Relaxed structures: LiAgAsCl

In LiAgAsCl, every Ag atom was replaced by Cu or Au. Each began in the structure of LiAgAsCl, and the atoms and the lattice relaxed within its symmetry.

LiCuAsCl (Pmmn), held on the lattice of LiAgAsCl, relaxed in PBEsol (VASP):
{"group": "Pmmn", "origin": 2, "cell": {"a": 4.678, "b": 4.683, "c": 7.191}, "sites": [["As", "2b", 0.25, 0.75, 0.0002], ["Cl", "2a", 0.25, 0.25, 0.4724], ["Cu", "2a", 0.25, 0.25, 0.1309], ["Li", "2b", 0.25, 0.75, 0.5905]]}
